Relaxed structures: Mg3Sc4Cu

Films of Mg3Sc4Cu with (110) faces were cut to different thicknesses. Each has the bulk's composition, and bare surfaces. Indices refer to the conventional cell of the ordered crystal (P4/mmm). The in-plane lattice was held at the bulk's, and all atoms relaxed.

Mg3Sc4Cu (P4/mmm), relaxed in PBEsol:
{"group": "P4/mmm", "cell": {"a": 3.288, "c": 15.675}, "sites": [["Cu", "1d", 0.5, 0.5, 0.5], ["Mg", "1c", 0.5, 0.5, 0], ["Mg", "2h", 0.5, 0.5, 0.2658], ["Sc", "2g", 0, 0, 0.1332], ["Sc", "2g", 0, 0, 0.403]]}

The (110) surface of Mg3Sc4Cu (P4/mmm), 4.6 Å film, relaxed in r2SCAN:
16
Lattice="15.8456 0 0 0 4.6899 0 0 0 15.3067" pbc="T T F"
Mg 0 0 5.776
Mg 3.968 0 6.628
Mg 11.877 0 6.628
Sc 6.295 2.345 6.565
Sc 9.551 2.345 6.565
Sc 1.647 2.345 6.723
Sc 14.199 2.345 6.723
Cu 7.923 0 6.771
Cu 7.923 2.345 8.536
Sc 1.647 0 8.584
Sc 14.199 0 8.584
Sc 6.295 0 8.742
Sc 9.551 0 8.742
Mg 3.968 2.345 8.678
Mg 11.877 2.345 8.678
Mg 0 2.345 9.53

The (110) surface of Mg3Sc4Cu (P4/mmm), 4.6 Å film, relaxed in PBEsol:
16
Lattice="15.6747 0 0 0 4.6506 0 0 0 15.3067" pbc="T T F"
Mg 0 0 5.795
Mg 3.929 0 6.606
Mg 11.746 0 6.606
Sc 6.226 2.325 6.574
Sc 9.449 2.325 6.574
Cu 7.837 0 6.774
Sc 1.631 2.325 6.752
Sc 14.043 2.325 6.752
Cu 7.837 2.325 8.533
Sc 1.631 0 8.555
Sc 14.043 0 8.555
Sc 6.226 0 8.733
Sc 9.449 0 8.733
Mg 3.929 2.325 8.701
Mg 11.746 2.325 8.701
Mg 0 2.325 9.511

The (110) surface of Mg3Sc4Cu (P4/mmm), 6.9 Å film, relaxed in r2SCAN:
24
Lattice="15.8456 0 0 0 4.6899 0 0 0 17.6134" pbc="T T F"
Mg 4.21 0 6.521
Mg 11.636 0 6.521
Sc 6.388 2.345 6.533
Sc 9.457 2.345 6.533
Mg 0 0 6.558
Sc 2.111 2.345 6.597
Sc 13.735 2.345 6.597
Cu 7.923 0 6.694
Sc 2.16 0 8.807
Sc 6.364 0 8.807
Sc 9.481 0 8.807
Sc 13.685 0 8.807
Mg 0 2.345 8.807
Mg 4.252 2.345 8.807
Cu 7.923 2.345 8.807
Mg 11.594 2.345 8.807
Cu 7.923 0 10.919
Sc 2.111 2.345 11.016
Sc 13.735 2.345 11.016
Mg 0 0 11.055
Mg 4.21 0 11.092
Mg 11.636 0 11.092
Sc 6.388 2.345 11.081
Sc 9.457 2.345 11.081

The (110) surface of Mg3Sc4Cu (P4/mmm), 6.9 Å film, relaxed in PBEsol:
24
Lattice="15.6747 0 0 0 4.6506 0 0 0 17.6134" pbc="T T F"
Mg 0 0 6.544
Mg 4.159 0 6.51
Mg 11.516 0 6.51
Sc 6.32 2.325 6.546
Sc 9.355 2.325 6.546
Sc 2.089 2.325 6.62
Sc 13.585 2.325 6.62
Cu 7.837 0 6.717
Sc 2.134 0 8.807
Sc 6.281 0 8.807
Sc 9.394 0 8.807
Sc 13.541 0 8.807
Mg 0 2.325 8.807
Mg 4.203 2.325 8.807
Cu 7.837 2.325 8.807
Mg 11.472 2.325 8.807
Cu 7.837 0 10.896
Sc 2.089 2.325 10.993
Sc 13.585 2.325 10.993
Mg 0 0 11.07
Mg 4.159 0 11.103
Mg 11.516 0 11.103
Sc 6.32 2.325 11.067
Sc 9.355 2.325 11.067

The (110) surface of Mg3Sc4Cu (P4/mmm), 9.2 Å film, relaxed in r2SCAN:
32
Lattice="15.8456 0 0 0 4.6899 0 0 0 19.9201" pbc="T T F"
Mg 0 0 6.426
Mg 4.175 0 6.542
Mg 11.67 0 6.542
Sc 2.038 2.345 6.486
Sc 6.358 2.345 6.519
Sc 9.487 2.345 6.519
Sc 13.808 2.345 6.486
Cu 7.923 0 6.725
Cu 7.923 2.345 8.64
Sc 2.055 0 8.763
Sc 6.367 0 8.826
Sc 9.479 0 8.826
Sc 13.791 0 8.763
Mg 0 2.345 8.766
Mg 4.167 2.345 8.758
Mg 11.678 2.345 8.758
Sc 6.367 2.345 11.094
Sc 9.479 2.345 11.094
Mg 0 0 11.154
Mg 4.167 0 11.162
Mg 11.678 0 11.162
Sc 2.055 2.345 11.157
Sc 13.791 2.345 11.157
Cu 7.923 0 11.28
Cu 7.923 2.345 13.195
Sc 2.038 0 13.434
Sc 6.358 0 13.401
Sc 9.487 0 13.401
Sc 13.808 0 13.434
Mg 4.175 2.345 13.378
Mg 11.67 2.345 13.378
Mg 0 2.345 13.494

The (110) surface of Mg3Sc4Cu (P4/mmm), 9.2 Å film, relaxed in PBEsol:
32
Lattice="15.6747 0 0 0 4.6506 0 0 0 19.9201" pbc="T T F"
Mg 0 0 6.456
Mg 4.136 0 6.533
Mg 11.539 0 6.533
Sc 2.032 2.325 6.536
Sc 6.295 2.325 6.547
Sc 9.38 2.325 6.547
Sc 13.642 2.325 6.536
Cu 7.837 0 6.748
Cu 7.837 2.325 8.67
Sc 2.053 0 8.771
Sc 6.29 0 8.831
Sc 9.384 0 8.831
Sc 13.622 0 8.771
Mg 0 2.325 8.79
Mg 4.13 2.325 8.773
Mg 11.544 2.325 8.773
Mg 0 0 11.13
Mg 4.13 0 11.147
Mg 11.544 0 11.147
Sc 2.053 2.325 11.149
Sc 6.29 2.325 11.089
Sc 9.384 2.325 11.089
Sc 13.622 2.325 11.149
Cu 7.837 0 11.25
Cu 7.837 2.325 13.172
Sc 2.032 0 13.384
Sc 6.295 0 13.373
Sc 9.38 0 13.373
Sc 13.642 0 13.384
Mg 4.136 2.325 13.387
Mg 11.539 2.325 13.387
Mg 0 2.325 13.464

The (110) surface of Mg3Sc4Cu (P4/mmm), 11.5 Å film, relaxed in r2SCAN:
40
Lattice="15.8456 0 0 0 4.6899 0 0 0 22.2268" pbc="T T F"
Mg 0 0 6.428
Mg 4.2 0 6.511
Mg 11.645 0 6.511
Sc 2.071 2.345 6.477
Sc 6.374 2.345 6.516
Sc 9.471 2.345 6.516
Sc 13.775 2.345 6.477
Cu 7.923 0 6.712
Sc 2.089 0 8.737
Sc 13.756 0 8.737
Cu 7.923 2.345 8.714
Sc 6.362 0 8.814
Sc 9.484 0 8.814
Mg 0 2.345 8.757
Mg 4.195 2.345 8.752
Mg 11.65 2.345 8.752
Mg 0 0 11.113
Mg 4.168 0 11.113
Cu 7.923 0 11.113
Mg 11.678 0 11.113
Sc 2.098 2.345 11.113
Sc 6.388 2.345 11.113
Sc 9.457 2.345 11.113
Sc 13.747 2.345 11.113
Sc 6.362 0 13.413
Sc 9.484 0 13.413
Sc 2.089 0 13.49
Sc 13.756 0 13.49
Mg 0 2.345 13.47
Mg 4.195 2.345 13.475
Cu 7.923 2.345 13.513
Mg 11.65 2.345 13.475
Cu 7.923 0 15.514
Mg 4.2 0 15.716
Mg 11.645 0 15.716
Sc 6.374 2.345 15.711
Sc 9.471 2.345 15.711
Mg 0 0 15.798
Sc 2.071 2.345 15.75
Sc 13.775 2.345 15.75

The (110) surface of Mg3Sc4Cu (P4/mmm), 11.5 Å film, relaxed in PBEsol:
40
Lattice="15.6747 0 0 0 4.6506 0 0 0 22.2268" pbc="T T F"
Mg 0 0 6.444
Mg 4.154 0 6.52
Mg 11.52 0 6.52
Sc 2.055 2.325 6.528
Sc 13.619 2.325 6.528
Sc 6.307 2.325 6.553
Sc 9.367 2.325 6.553
Cu 7.837 0 6.748
Sc 2.066 0 8.747
Sc 13.609 0 8.747
Cu 7.837 2.325 8.738
Sc 6.286 0 8.832
Sc 9.389 0 8.832
Mg 0 2.325 8.782
Mg 4.148 2.325 8.778
Mg 11.527 2.325 8.778
Mg 0 0 11.113
Mg 4.116 0 11.113
Cu 7.837 0 11.113
Mg 11.559 0 11.113
Sc 2.072 2.325 11.113
Sc 6.318 2.325 11.113
Sc 9.357 2.325 11.113
Sc 13.602 2.325 11.113
Sc 6.286 0 13.394
Sc 9.389 0 13.394
Mg 0 2.325 13.445
Mg 4.148 2.325 13.448
Mg 11.527 2.325 13.448
Sc 2.066 0 13.48
Sc 13.609 0 13.48
Cu 7.837 2.325 13.489
Cu 7.837 0 15.479
Mg 4.154 0 15.707
Mg 11.52 0 15.707
Sc 2.055 2.325 15.698
Sc 6.307 2.325 15.674
Sc 9.367 2.325 15.674
Sc 13.619 2.325 15.698
Mg 0 0 15.783
